Relaxed structures: YAl2GaN4

Biaxial strain was applied to YAl2GaN4 in the (010) plane. Positive strain is tensile. Indices refer to the conventional cell of the ordered crystal (Cmmm). The atoms and the rest of the lattice relaxed, so that the only stress is the imposed one.

YAl2GaN4 (Cmmm), +1.5% biaxial strain in the (010) plane, relaxed in PBE (VASP):
{"group": "Cmmm", "cell": {"a": 6.285, "b": 8.524, "c": 3.186}, "sites": [["Al", "4f", 0.25, 0.25, 0.5], ["Ga", "2b", 0, 0.5, 0], ["N", "4h", 0.2353, 0.5, 0.5], ["N", "4i", 0, 0.2637, 0], ["Y", "2a", 0, 0, 0]]}

YAl2GaN4 (Cmmm), +3% biaxial strain in the (010) plane, relaxed in PBE (VASP):
{"group": "Cmmm", "cell": {"a": 6.378, "b": 8.408, "c": 3.233}, "sites": [["Al", "4f", 0.25, 0.25, 0.5], ["Ga", "2b", 0, 0.5, 0], ["N", "4h", 0.238, 0.5, 0.5], ["N", "4i", 0, 0.2654, 0], ["Y", "2a", 0, 0, 0]]}

YAl2GaN4 (Cmmm), +4.5% biaxial strain in the (010) plane, relaxed in PBE (VASP):
{"group": "Cmmm", "cell": {"a": 6.471, "b": 8.308, "c": 3.281}, "sites": [["Al", "4f", 0.25, 0.25, 0.5], ["Ga", "2b", 0, 0.5, 0], ["N", "4h", 0.2408, 0.5, 0.5], ["N", "4i", 0, 0.2667, 0], ["Y", "2a", 0, 0, 0]]}

YAl2GaN4 (Cmmm), +4.5% biaxial strain in the (010) plane, other dimensions held, relaxed in PBE (VASP):
{"group": "Cmmm", "cell": {"a": 6.471, "b": 8.659, "c": 3.281}, "sites": [["Al", "4f", 0.25, 0.25, 0.5], ["Ga", "2b", 0, 0.5, 0], ["N", "4h", 0.2384, 0.5, 0.5], ["N", "4i", 0, 0.265, 0], ["Y", "2a", 0, 0, 0]]}
